Crystal record: MgHgZn2O4 (Pmm2)

MgHgZn2O4 was modelled from MgCdZn2O4 (Pmm2; itself made from ZnO by substitution) by replacing Cd by Hg.

Method
We optimised the atoms and lattice with plane-wave r2SCAN in our DFT code, keeping the symmetry. We then ran the hybrid HSE06 (VASP) on the result.

Computing times, on virtual CPUs of a shared AMD EPYC server
Method | k-points | One run
r2SCAN (our DFT code) | 8×4×6 | 77 s on 1 CPU
SCAN (VASP) | 8×4×6 | not given
OFR2 (VASP) | 8×4×6 | not given
DD-RSH-CAM (our DFT code) | 4×2×3 | 68 s on 1 CPU
HSE06 (VASP) | 5×3×4 | not given
One run is the wall time to compute the 8-atom cell from scratch, at fixed geometry with those k-points, plus any analysis of its bands, orbitals and charges, which differs between methods. One run of DD-RSH-CAM (our DFT code) leaves out the run for its permittivity. Semilocal runs correct the energies, forces and stresses of HSE06 (VASP) for a coarse k-mesh, and a single run's time leaves them out.

Spin-orbit coupling is left out of the properties listed below, though the crystal holds Hg. For the thermal conductivity, force constants were fitted to randomly displaced supercells, with k-meshes of their own, for the phonons' Boltzmann equation with three-phonon, four-phonon and isotope scattering. The crystal is perfect, ordered and at its 0 K volume, and conduction and scattering by electrons are left out. With r2SCAN or PBEsol, half of about 90 measured crystals came within a fifth and nine in ten within a factor of 2, not counting the softest and most anharmonic, for which no value is given. Heat that tunnels between modes is added, by Wigner's formula. A random alloy can conduct several times less than an ordered one, and tens of times less if its masses differ widely. A learned potential lacks long-range dipole forces, and is typically 10 to 25% from DFT. The HSE06 k-mesh is coarse, which can put its gap about 0.1 eV off.

Properties
Band gap (eV): r2SCAN gives 0.47, HSE06 gives 1.49
Formation energy (eV/atom): r2SCAN gives −1.564
Volume per atom (Å³): r2SCAN gives 13.00
Mean lattice thermal conductivity at 300 K (W/(m K)): r2SCAN gives 4.63

In r2SCAN the gap is nearly direct; the valence edge is mainly O p. The hybrid DD-RSH-CAM in our DFT code disagrees on the band gap, giving 2.29 eV. PBEsol in our DFT code disagrees on the band gap, giving 0.08 eV.

Stability
At 0 K, r2SCAN finds no imaginary vibration at the zone centre.

Structure
The crystal is orthorhombic (Pmm2). Its primitive cell in extended XYZ format, in Å:
8
Lattice="3.2812 0 0 0 6.7052 0 0 0 4.7277" pbc="T T T"
O 0 0 0.854
O 1.641 1.883 3.635
O 0 3.353 1.239
O 1.641 4.822 3.635
Mg 1.641 3.353 2.339
Zn 0 4.932 0.014
Zn 0 1.773 0.014
Hg 1.641 0 2.454